Relaxed structures: BiScS3

In a sheet of BiScS3, every Bi atom was replaced by Ga, As or In. Each began in the structure of BiScS3, and the atoms and the in-plane lattice relaxed within its symmetry.

A sheet of BiScS3, relaxed in PBE+D3(BJ) (VASP):
10
Lattice="3.6473 0 0 -1.8236 6.9881 0 0 0 19.4679" pbc="T T F"
S 1.824 4.026 6.256
S 1.824 0.486 6.855
Sc 1.824 6.014 7.735
Bi 0 2.772 7.756
S 0 5.055 9.323
S 1.824 1.933 10.145
Sc 0 0.974 11.733
Bi 1.824 4.216 11.712
S 0 6.502 12.612
S 0 2.962 13.212

A sheet of GaScS3, unstable to distortion according to a learned potential, relaxed in PBE+D3(BJ) (VASP):
10
Lattice="3.5132 0 0 -1.7566 7.1272 0 0 0 19.622" pbc="T T F"
S 1.757 0.116 6.838
S 1.757 3.642 6.885
Sc 1.757 6.027 7.828
Ga 0 3.23 8.339
S 1.757 1.994 9.839
S 0 5.133 9.783
Ga 1.757 3.897 11.283
Sc 0 1.1 11.794
S 0 3.485 12.737
S 0 7.011 12.784

A sheet of AsScS3, unstable to distortion according to a learned potential, relaxed in PBE+D3(BJ) (VASP):
10
Lattice="3.5448 0 0 -1.7724 6.8042 0 0 0 19.5816" pbc="T T F"
S 1.772 3.886 6.602
S 1.772 0.536 6.921
Sc 1.772 6.051 7.887
As 0 3.052 8.006
S 0 4.89 9.502
S 1.772 1.914 10.08
As 1.772 3.753 11.576
Sc 0 0.753 11.695
S 0 6.268 12.661
S 0 2.918 12.98

A sheet of InScS3, unstable to distortion according to a learned potential, relaxed in PBE+D3(BJ) (VASP):
10
Lattice="3.5149 0 0 -1.7575 6.8982 0 0 0 19.804" pbc="T T F"
S 1.757 3.548 6.738
S 1.757 0.077 6.976
In 0 2.053 7.785
Sc 1.757 5.562 8.175
S 1.757 1.895 9.922
S 0 5.003 9.882
Sc 0 1.336 11.629
In 1.757 4.845 12.019
S 0 6.822 12.828
S 0 3.35 13.067

A sheet of InScS3, held on the lattice of BiScS3, relaxed in PBE+D3(BJ) (VASP):
10
Lattice="3.6471 0 0 -1.8236 6.9886 0 0 0 19.4679" pbc="T T F"
S 1.824 3.718 6.584
S 1.824 0.259 6.865
Sc 1.824 5.939 7.772
In 0 2.8 8.05
S 0 5.068 9.588
S 1.824 1.921 9.879
In 1.824 4.188 11.418
Sc 0 1.049 11.696
S 0 6.729 12.603
S 0 3.271 12.884
